Relaxed structures: InBi

Biaxial strain was applied to InBi in the (001) plane. Positive strain is tensile. The atoms and the rest of the lattice relaxed, so that the only stress is the imposed one.

InBi (P4/nmm), +0.5% biaxial strain in the (001) plane, relaxed in PBE (GPAW):
{"group": "P4/nmm", "origin": 2, "cell": {"a": 4.995, "c": 4.98}, "sites": [["Bi", "2c", 0.25, 0.25, 0.6074], ["In", "2a", 0.25, 0.75, 0]]}

InBi (P4/nmm), +1% biaxial strain in the (001) plane, relaxed in PBE (GPAW):
{"group": "P4/nmm", "origin": 2, "cell": {"a": 5.02, "c": 4.947}, "sites": [["Bi", "2c", 0.25, 0.25, 0.6067], ["In", "2a", 0.25, 0.75, 0]]}

InBi (P4/nmm), +1.5% biaxial strain in the (001) plane, relaxed in PBE (GPAW):
{"group": "P4/nmm", "origin": 2, "cell": {"a": 5.045, "c": 4.915}, "sites": [["Bi", "2c", 0.25, 0.25, 0.606], ["In", "2a", 0.25, 0.75, 0]]}

InBi (P4/nmm), +1.5% biaxial strain in the (001) plane, other dimensions held, relaxed in PBE (GPAW):
{"group": "P4/nmm", "origin": 2, "cell": {"a": 5.045, "c": 5.015}, "sites": [["Bi", "2c", 0.25, 0.25, 0.6124], ["In", "2a", 0.25, 0.75, 0]]}
